Relaxed structures: SnGeTe2

The Ge and Sn atoms of SnGeTe2 were arranged in different patterns on the sites that they share. All patterns used one cell of 12 atoms with 6 of these sites, and the atoms and the lattice relaxed.

SnGeTe2 (P2/m), P2/m order, unstable to distortion according to a learned potential, relaxed in PBEsol (VASP):
{"group": "P2/m", "cell": {"a": 7.53, "b": 4.286, "c": 10.554, "beta": 90.18}, "sites": [["Ge", "1g", 0.5, 0, 0.5], ["Ge", "2n", 0.3365, 0.5, 0.1627], ["Sn", "1f", 0, 0.5, 0.5], ["Sn", "2m", 0.1678, 0, 0.8281], ["Te", "1b", 0, 0.5, 0], ["Te", "1d", 0.5, 0, 0], ["Te", "2m", 0.1869, 0, 0.327], ["Te", "2n", 0.3525, 0.5, 0.6606]]}

SnGeTe2 (P2/m), P4/mmm order, relaxed in PBEsol (VASP):
{"group": "P2/m", "cell": {"a": 4.333, "b": 4.301, "c": 6.133, "beta": 90.07}, "sites": [["Ge", "1h", 0.5, 0.5, 0.5], ["Sn", "1a", 0, 0, 0], ["Te", "1c", 0, 0, 0.5], ["Te", "1e", 0.5, 0.5, 0]]}

SnGeTe2 (Pm), relaxed in PBEsol (VASP):
{"group": "Pm", "cell": {"a": 7.577, "b": 4.289, "c": 10.611, "beta": 90.5}, "sites": [["Ge", "1a", 0.1415, 0, 0.8365], ["Ge", "1a", 0.4798, 0, 0.5161], ["Ge", "1b", 0.6501, 0.5, 0.836], ["Sn", "1a", 0.8174, 0, 0.1747], ["Sn", "1b", 0.3254, 0.5, 0.165], ["Sn", "1b", 0.9887, 0.5, 0.5128], ["Te", "1a", 0.1872, 0, 0.3412], ["Te", "1a", 0.5113, 0, 0.9867], ["Te", "1a", 0.8334, 0, 0.6796], ["Te", "1b", 0.0082, 0.5, 0.9852], ["Te", "1b", 0.352, 0.5, 0.67], ["Te", "1b", 0.6663, 0.5, 0.3436]]}
